Relaxed structures: Pt10GaAlP2

A uniaxial stress strained Pt10GaAlP2 along [100]. Positive strain is tensile. Indices refer to the conventional cell of the ordered crystal (Pmmm). On the tetragonal axes of the simpler crystal in which Al and Ga aren't told apart, [100] is of the type <100>. The atoms and the rest of the lattice relaxed, so that the only stress is the imposed one.

Pt10GaAlP2 (Pmmm), -1.5% uniaxial strain along [100], relaxed in PBEsol (VASP):
{"group": "Pmmm", "cell": {"a": 3.839, "b": 6.843, "c": 7.875}, "sites": [["Al", "1b", 0.5, 0, 0], ["Ga", "1d", 0.5, 0, 0.5], ["P", "2r", 0, 0.5, 0.2507], ["Pt", "2m", 0, 0.2885, 0], ["Pt", "2n", 0, 0.2871, 0.5], ["Pt", "2q", 0, 0, 0.246], ["Pt", "4v", 0.5, 0.2898, 0.249]]}

Pt10GaAlP2 (Pmmm), +1.5% uniaxial strain along [100], relaxed in PBEsol (VASP):
{"group": "Pmmm", "cell": {"a": 3.956, "b": 6.805, "c": 7.731}, "sites": [["Al", "1b", 0.5, 0, 0], ["Ga", "1d", 0.5, 0, 0.5], ["P", "2r", 0, 0.5, 0.2505], ["Pt", "2m", 0, 0.2897, 0], ["Pt", "2n", 0, 0.2892, 0.5], ["Pt", "2q", 0, 0, 0.2468], ["Pt", "4v", 0.5, 0.2874, 0.249]]}

Pt10GaAlP2 (Pmmm), +3% uniaxial strain along [100], relaxed in PBEsol (VASP):
{"group": "Pmmm", "cell": {"a": 4.014, "b": 6.792, "c": 7.664}, "sites": [["Al", "1b", 0.5, 0, 0], ["Ga", "1d", 0.5, 0, 0.5], ["P", "2r", 0, 0.5, 0.2504], ["Pt", "2m", 0, 0.2903, 0], ["Pt", "2n", 0, 0.2898, 0.5], ["Pt", "2q", 0, 0, 0.2469], ["Pt", "4v", 0.5, 0.286, 0.2491]]}

Pt10GaAlP2 (Pmmm), +3% uniaxial strain along [100], other dimensions held, relaxed in PBEsol (VASP):
{"group": "Pmmm", "cell": {"a": 4.014, "b": 6.822, "c": 7.802}, "sites": [["Al", "1b", 0.5, 0, 0], ["Ga", "1d", 0.5, 0, 0.5], ["P", "2r", 0, 0.5, 0.2505], ["Pt", "2m", 0, 0.2899, 0], ["Pt", "2n", 0, 0.2891, 0.5], ["Pt", "2q", 0, 0, 0.2464], ["Pt", "4v", 0.5, 0.2865, 0.249]]}
